Tetragonal Hg2SiSe4 from first principles

Hg2SiSe4 was modelled from Hg2SiS4 (I-4) by replacing S by Se.

The geometry is from r2SCAN (our DFT code, 500 eV cutoff) under symmetry constraints. Single-point runs followed with the hybrid HSE06 (our DFT code). Values from PBEsol (our DFT code) and the machine-learned potential MACE-MPA-0 follow a separate relaxation.

Computing times, on virtual CPUs of a shared AMD EPYC server
Method | k-points | One run
r2SCAN (our DFT code) | 6×6×6 | 83 s on 1 CPU
PBEsol (our DFT code) | 6×6×6 | 57 s on 1 CPU
TASK (GPAW) | 6×6×6 | not given
LMBJ (VASP) | 6×6×6 | not given
HSE06 (our DFT code) | 4×4×4 | 66 s on 2 CPUs
r2SCANh (our DFT code) | 4×4×4 | 85 s on 2 CPUs
MACE-MPA-0 | n/a | under 1 s on 1 CPU
One run is the wall time to compute the 7-atom cell from scratch, at fixed geometry with those k-points, plus any analysis of its bands, orbitals and charges, which differs between methods.

Spin-orbit coupling is left out of the properties listed below, though the crystal holds Hg.

The crystal is tetragonal (I-4). Its primitive cell in POSCAR format:
Hg2SiSe4
1.0
-2.8586 2.8586 5.6924
2.8586 -2.8586 5.6924
2.8586 2.8586 -5.6924
Si Se Hg
1 4 2
Direct
0.5 0.5 0
0.4388 0.8761 0.0623
0.1239 0.1863 0.5627
0.8137 0.3765 0.9377
0.6235 0.5612 0.4373
0 0 0
0.25 0.75 0.5

Si has 4 Se at 2.29 Å; Hg has 4 Se at 2.69 to 2.70 Å.

At 0 K, r2SCAN finds no imaginary vibration at the zone centre.

Property | Method and value
Band gap (eV) | r2SCAN gives 1.12, HSE06 gives 1.60, PBEsol gives 0.76
Formation energy (eV/atom) | r2SCAN gives −0.377, PBEsol gives −0.314, MACE-MPA-0 gives −0.309
Volume per atom (Å³) | r2SCAN gives 26.58, PBEsol gives 25.49, MACE-MPA-0 gives 27.83
Bulk modulus (GPa) | PBEsol gives 35, MACE-MPA-0 gives 30
Harmonic-mean electron mass (m_e) | r2SCAN gives 0.147, PBEsol gives 0.099
Harmonic-mean hole mass (m_e) | r2SCAN gives 0.78, PBEsol gives 0.68
Shear modulus (GPa) | PBEsol gives 18, MACE-MPA-0 gives 15

In r2SCAN the gap is indirect; the valence edge is mainly Se p; the conduction edge is mainly Hg s and Se p.